Crystal record: Pb3Nb2ZrO9 (P-3m1)

Pb3Nb2ZrO9 was derived from Ba3Nb2TiO9 (P-3m1) by replacing Ba by Pb, then replacing Ti by Zr.

We optimised the atoms and lattice with plane-wave r2SCAN in our DFT code, keeping the symmetry. For comparison we relaxed it with the hybrid HSE06 (our DFT code), PBEsol (our DFT code) and the machine-learned potential MACE-MPA-0.

Computing times, on virtual CPUs of a shared AMD EPYC server
Method | k-points | One run
r2SCAN (our DFT code) | 6×6×5 | 48 s on 1 CPU
r2SCAN (GPAW) | 6×6×5 | not given
PBEsol (our DFT code) | 6×6×5 | 22 s on 1 CPU
r2SCAN+rVV10 (our DFT code) | 6×6×5 | 35 s on 1 CPU
HSE06 (our DFT code) | 6×6×5 | 43 s on 6 CPUs
MACE-MPA-0 | n/a | under 1 s on 1 CPU
PBEsol+DMFT (w2dynamics) | 6×6×6 | not given
One run is the wall time to compute the 15-atom cell from scratch, at fixed geometry with those k-points, plus any analysis of its bands, orbitals and charges, which differs between methods. DMFT's k-points and times are for primitive cells, which can have fewer atoms, and one run covers its bands and all the iterations of its loop.

HSE06 tends to make a metal's bands too wide and its moments too large, so a GGA is often nearer to measurement. The density of states is a broadened average over interpolated bands, and can be 20% or more from the value at the Fermi level itself.

The crystal is trigonal, P-3m1 (No. 164), with a = 5.795 Å, c = 7.067 Å. Its sites are O 3e (0, 1/2, 0), 6i (0.3409, 0.1705, 0.329); Zr 1b (0, 0, 1/2); Nb 2d (2/3, 1/3, 0.157); Pb 1a (0, 0, 0), 2d (1/3, 2/3, 0.350).

Property | Method and value
Formation energy (eV/atom) | r2SCAN gives −2.328, HSE06 gives −2.120, PBEsol gives −2.193, MACE-MPA-0 gives −2.224
Volume per atom (Å³) | r2SCAN gives 13.70, HSE06 gives 13.56, PBEsol gives 13.51, MACE-MPA-0 gives 14.23
Bulk modulus (GPa) | MACE-MPA-0 gives 151
Density of states within 0.4 eV of E_F (states/eV per atom) | r2SCAN gives 0.34, HSE06 gives 0.30, PBEsol gives 0.34
Highest phonon at Γ (cm⁻¹) | PBEsol gives 722, MACE-MPA-0 gives 595

It has no band gap in r2SCAN. It has none in HSE06 either. Dynamical mean-field theory (PBEsol+DMFT in w2dynamics; U = 3.1 eV and J = 0.48 eV on Nb d; a static U of 8 eV on O p) describes the paramagnet at 600 K. Such results depend on U and J, and some true Mott insulators stay metals. The paramagnet is a Fermi liquid. It has a mass enhancement of 1.2 and no large unscreened d moment.

At 0 K, PBEsol finds it unstable, with imaginary vibration at the zone centre (down to 57i cm⁻¹).